WSi3O8 (Immm)

WSi3O8 was derived from IrO2 (P42/mnm) by replacing 25% of the Ir by W in an ordered pattern, then replacing Ir by Si.

Method
Our DFT code relaxed the cell in r2SCAN, with our DFT code's soft PAW datasets, plane waves to 500 eV, Gaussian smearing of 0.1 eV. A copy was also relaxed with the hybrid HSE06 (our DFT code) and PBEsol (our DFT code).

Computing times, on virtual CPUs of a shared AMD EPYC server
Method | k-points | One run
r2SCAN (our DFT code) | 7×7×7 | 45 s on 1 CPU
PBEsol (our DFT code) | 7×7×7 | 24 s on 1 CPU
MS-B86bl (VASP) | 7×7×7 | not given
r2SCAN+D3(BJ)-ATM (our DFT code) | 7×7×7 | 22 s on 1 CPU
HSE06 (our DFT code) | 7×7×7 | 42 s on 4 CPUs
HSE12 (our DFT code) | 7×7×7 | 57 s on 4 CPUs
One run is the wall time to compute the 12-atom cell from scratch, at fixed geometry with those k-points, plus any analysis of its bands, orbitals and charges, which differs between methods.

Spin-orbit coupling is left out of the properties listed below, though the crystal holds W.

Structure
The crystal is orthorhombic (Immm). Its primitive cell in extended XYZ format, in Å:
12
Lattice="4.278 0.074 2.8518 0.074 4.278 2.8518 -4.278 -0.074 2.8518" pbc="T T T"
O -2.92 1.284 2.852
O 1.359 1.359 2.852
O -1.284 2.92 2.852
O -1.285 2.919 5.704
O 0.928 3.424 6.972
O 0.928 3.424 4.435
O -0.854 0.854 4.12
O -0.854 0.854 1.584
W 0 0 0
Si 0 0 2.852
Si -2.102 2.102 4.285
Si 2.176 2.176 4.27

Properties
Property | Method and value
Band gap (eV) | r2SCAN gives 0.20, HSE06 gives 1.36, PBEsol gives 0.00
Formation energy (eV/atom) | r2SCAN gives −2.463, HSE06 gives −2.338, PBEsol gives −2.380
Volume per atom (Å³) | r2SCAN gives 8.70, HSE06 gives 8.64, PBEsol gives 8.74
Bulk modulus (GPa) | PBEsol gives 283
Harmonic-mean electron mass (m_e) | HSE06 gives 1.952
Shear modulus (GPa) | PBEsol gives 170

The hybrid HSE12 in our DFT code disagrees on the band gap, giving 1.89 eV. The machine-learned potential SevenNet-l3i5 disagrees on the shear modulus, giving 116 GPa.

Stability
At 0 K, r2SCAN finds no imaginary vibration at the zone centre, though the machine-learned potential SevenNet-l3i5 finds it unstable, with imaginary vibration at the zone centre (down to 156i cm⁻¹).